Relaxed structures: PbBi2SnO6

Biaxial strain was applied to PbBi2SnO6 in the (10-10) plane. Positive strain is tensile. Indices refer to the conventional cell of the ordered crystal (R3). The atoms and the rest of the lattice relaxed, so that the only stress is the imposed one.

PbBi2SnO6 (R3), -1% biaxial strain in the (10-10) plane, relaxed in LDA (VASP):
10
Lattice="-4.8344 -2.9576 1.734 -4.8345 2.9516 1.7241 -4.8516 0.0062 -3.5044" pbc="T T T"
O -6.492 -1.137 -2.115
O -8.929 0.828 -1.293
O -8.958 -1.538 -0.124
Sn -10.426 -0.002 -0.024
Bi -7.274 0.013 -0.033
Pb -3.463 0.019 -0.002
Bi -0.111 0.008 0.004
O -6.506 2.33 -0.018
O -8.938 0.669 1.334
O -6.479 -1.188 2.055

PbBi2SnO6 (R3), +1% biaxial strain in the (10-10) plane, relaxed in LDA (VASP):
10
Lattice="-4.9442 -3.007 1.7058 -4.9442 3.0216 1.7313 -4.9256 -0.0145 -3.3838" pbc="T T T"
O -6.601 -1.198 -1.98
O -9.161 0.851 -1.26
O -9.122 -1.507 -0.053
Sn -10.623 0.001 0.027
Bi -7.456 -0.015 0.045
Pb -3.497 -0.024 0.008
Bi -0.138 -0.014 -0.001
O -6.584 2.384 0.06
O -9.137 0.7 1.394
O -6.623 -1.179 2.009

PbBi2SnO6 (R3), +2% biaxial strain in the (10-10) plane, relaxed in LDA (VASP):
10
Lattice="-4.9971 -3.0294 1.683 -4.9971 3.0589 1.7352 -4.9665 -0.0295 -3.3295" pbc="T T T"
O -6.657 -1.231 -1.921
O -9.289 0.862 -1.265
O -9.204 -1.491 -0.028
Sn -10.718 0.003 0.043
Pb -3.515 -0.048 0.012
Bi -0.149 -0.033 0.001
Bi -7.542 -0.03 0.082
O -6.621 2.411 0.098
O -9.232 0.72 1.41
O -6.698 -1.164 1.982

PbBi2SnO6 (R3), +2% biaxial strain in the (10-10) plane, other dimensions held, relaxed in LDA (VASP):
10
Lattice="-4.9869 -3.0441 1.7231 -4.9869 3.0441 1.7231 -4.9869 0 -3.4461" pbc="T T T"
O -6.659 -1.204 -2.032
O -9.244 0.841 -1.301
O -9.222 -1.526 -0.06
Sn -10.726 0.006 -0.009
Bi -7.576 -0.021 0.006
Pb -3.521 -0.019 -0.012
Bi -0.166 -0.006 -0.009
O -6.631 2.418 0.025
O -9.239 0.723 1.37
O -6.642 -1.211 2.021
